Computed properties of ScNbH2 (Pmmm)

The starting structure is that of ZrH (P4_2/mmc), with Zr replaced by equal parts of Sc and Nb in one ordered arrangement.

Structure relaxed by PBE in the program VASP. Relaxed separately: the machine-learned potential MACE-MPA-0 and r2SCAN (VASP).

Computing times, on virtual CPUs of a shared server
Method | k-points | One run
PBE (VASP) | 12×12×7 | 60 s on 1 CPU
r2SCAN (VASP) | 12×12×7 | 3 min on 1 CPU
MACE-MPA-0 | n/a | under 1 s on 1 CPU
One run is the wall time to compute the 4-atom cell from scratch, at fixed geometry with those k-points, plus any analysis of its bands, orbitals and charges, which differs between methods.

The density of states is a broadened average over interpolated bands, and can be 20% or more from the value at the Fermi level itself. The Fermi velocity is from interpolated bands, which at times puts it 10 to 20% too low.

data_ScNbH2
_symmetry_space_group_name_H-M 'Pmmm'
_symmetry_Int_Tables_number 47
_cell_length_a 3.068
_cell_length_b 3.089
_cell_length_c 4.916
_cell_angle_alpha 90
_cell_angle_beta 90
_cell_angle_gamma 90
loop_
_atom_site_label
_atom_site_fract_x
_atom_site_fract_y
_atom_site_fract_z
H1 0.5 0.5 0.2625
Sc1 0.5 0 0
Nb1 0 0.5 0.5

Property | Method and value
Formation energy (eV/atom) | PBE gives −0.307, MACE-MPA-0 gives −0.340, r2SCAN gives −0.365
Volume per atom (Å³) | PBE gives 11.65, MACE-MPA-0 gives 11.56, r2SCAN gives 11.68
Density of states at E_F (states/eV per atom) | PBE gives 0.46, r2SCAN gives 0.38
Highest phonon at Γ (cm⁻¹) | PBE gives 1406, MACE-MPA-0 gives 1338
Mean Fermi velocity (10⁵ m/s) | PBE gives 3.2, r2SCAN gives 3.5

It has no band gap in PBE, and the states at the Fermi level are mainly Nb d and Sc d.

At 0 K, PBE finds almost no stiffness against one strain, though PBE in the program GPAW finds no imaginary vibration at the zone centre.